Relaxed structures: VCo2Ge

Hydrostatic pressure was applied to VCo2Ge. The atoms and the lattice relaxed at each pressure.

VCo2Ge (Fm-3m), at 4 GPa, spin-polarized, relaxed in PBEsol (VASP):
{"group": "Fm-3m", "cell": {"a": 5.658}, "sites": [["Co", "8c", 0.25, 0.25, 0.25], ["Ge", "4b", 0, 0, 0.5], ["V", "4a", 0, 0, 0]]}

VCo2Ge (Fm-3m), at 8 GPa, spin-polarized, relaxed in PBEsol (VASP):
{"group": "Fm-3m", "cell": {"a": 5.628}, "sites": [["Co", "8c", 0.25, 0.25, 0.25], ["Ge", "4b", 0, 0, 0.5], ["V", "4a", 0, 0, 0]]}

VCo2Ge (Fm-3m), at 12 GPa, spin-polarized, relaxed in PBEsol (VASP):
{"group": "Fm-3m", "cell": {"a": 5.599}, "sites": [["Co", "8c", 0.25, 0.25, 0.25], ["Ge", "4b", 0, 0, 0.5], ["V", "4a", 0, 0, 0]]}
